Relaxed structures: MgSiO3

Biaxial strain was applied to MgSiO3 in the (100) plane. Positive strain is tensile. The atoms and the rest of the lattice relaxed, so that the only stress is the imposed one.

MgSiO3 (C2/c), relaxed in r2SCAN (VASP):
{"group": "C2/c", "cell": {"a": 9.375, "b": 8.799, "c": 4.987, "beta": 102.28}, "sites": [["Mg", "4e", 0, 0.0954, 0.75], ["Mg", "4e", 0, 0.2711, 0.25], ["O", "8f", 0.1208, 0.2653, 0.6318], ["O", "8f", 0.1217, 0.0914, 0.1401], ["O", "8f", 0.1465, 0.4412, 0.0804], ["Si", "8f", 0.2014, 0.4093, 0.7862]]}

MgSiO3 (C2/c), -1% biaxial strain in the (100) plane, relaxed in r2SCAN (VASP):
{"group": "C2/c", "cell": {"a": 9.395, "b": 8.711, "c": 4.937, "beta": 101.71}, "sites": [["Mg", "4e", 0, 0.0946, 0.75], ["Mg", "4e", 0, 0.2734, 0.25], ["O", "8f", 0.1211, 0.2643, 0.6313], ["O", "8f", 0.1221, 0.0918, 0.1401], ["O", "8f", 0.1461, 0.4397, 0.0849], ["Si", "8f", 0.202, 0.4085, 0.7881]]}

MgSiO3 (C2/c), -1% biaxial strain in the (100) plane, relaxed in PBEsol (VASP):
{"group": "C2/c", "cell": {"a": 9.417, "b": 8.737, "c": 4.95, "beta": 101.62}, "sites": [["Mg", "4e", 0, 0.0945, 0.75], ["Mg", "4e", 0, 0.2748, 0.25], ["O", "8f", 0.1212, 0.2638, 0.6308], ["O", "8f", 0.1214, 0.0919, 0.1402], ["O", "8f", 0.1458, 0.4393, 0.0858], ["Si", "8f", 0.2022, 0.4082, 0.7883]]}

MgSiO3 (C2/c), +1% biaxial strain in the (100) plane, relaxed in r2SCAN (VASP):
{"group": "C2/c", "cell": {"a": 9.369, "b": 8.887, "c": 5.037, "beta": 103.02}, "sites": [["Mg", "4e", 0, 0.0963, 0.75], ["Mg", "4e", 0, 0.2679, 0.25], ["O", "8f", 0.1205, 0.2658, 0.6319], ["O", "8f", 0.1212, 0.0911, 0.1406], ["O", "8f", 0.1471, 0.4434, 0.0736], ["Si", "8f", 0.2011, 0.4101, 0.783]]}

MgSiO3 (C2/c), +1% biaxial strain in the (100) plane, relaxed in PBEsol (VASP):
{"group": "C2/c", "cell": {"a": 9.377, "b": 8.914, "c": 5.05, "beta": 102.84}, "sites": [["Mg", "4e", 0, 0.0961, 0.75], ["Mg", "4e", 0, 0.2696, 0.25], ["O", "8f", 0.1204, 0.2655, 0.6315], ["O", "8f", 0.1205, 0.0912, 0.1404], ["O", "8f", 0.1464, 0.4426, 0.0756], ["Si", "8f", 0.2011, 0.4099, 0.7839]]}

MgSiO3 (C2/c), +2% biaxial strain in the (100) plane, relaxed in r2SCAN (VASP):
{"group": "C2/c", "cell": {"a": 9.394, "b": 8.975, "c": 5.087, "beta": 104.12}, "sites": [["Mg", "4e", 0, 0.0973, 0.75], ["Mg", "4e", 0, 0.263, 0.25], ["O", "8f", 0.1203, 0.2656, 0.6317], ["O", "8f", 0.1206, 0.0908, 0.1418], ["O", "8f", 0.148, 0.4468, 0.0619], ["Si", "8f", 0.2011, 0.4107, 0.7771]]}

MgSiO3 (C2/c), +2% biaxial strain in the (100) plane, relaxed in PBEsol (VASP):
{"group": "C2/c", "cell": {"a": 9.389, "b": 9.002, "c": 5.101, "beta": 103.82}, "sites": [["Mg", "4e", 0, 0.097, 0.75], ["Mg", "4e", 0, 0.2653, 0.25], ["O", "8f", 0.1199, 0.0908, 0.1413], ["O", "8f", 0.1202, 0.2656, 0.6314], ["O", "8f", 0.1472, 0.4455, 0.0656], ["Si", "8f", 0.201, 0.4106, 0.7789]]}

MgSiO3 (C2/c), +2% biaxial strain in the (100) plane, other dimensions held, relaxed in r2SCAN (VASP):
{"group": "C2/c", "cell": {"a": 9.383, "b": 8.975, "c": 5.087, "beta": 102.51}, "sites": [["Mg", "4e", 0, 0.0975, 0.75], ["Mg", "4e", 0, 0.2666, 0.25], ["O", "8f", 0.12, 0.2677, 0.6313], ["O", "8f", 0.1212, 0.0914, 0.1409], ["O", "8f", 0.1483, 0.4449, 0.0707], ["Si", "8f", 0.2012, 0.4106, 0.7807]]}

MgSiO3 (C2/c), +2% biaxial strain in the (100) plane, other dimensions held, relaxed in PBEsol (VASP):
{"group": "C2/c", "cell": {"a": 9.399, "b": 9.002, "c": 5.1, "beta": 102.4}, "sites": [["Mg", "4e", 0, 0.0974, 0.75], ["Mg", "4e", 0, 0.2683, 0.25], ["O", "8f", 0.1198, 0.2675, 0.6309], ["O", "8f", 0.1205, 0.0914, 0.1407], ["O", "8f", 0.1478, 0.4441, 0.0726], ["Si", "8f", 0.2012, 0.4105, 0.7815]]}
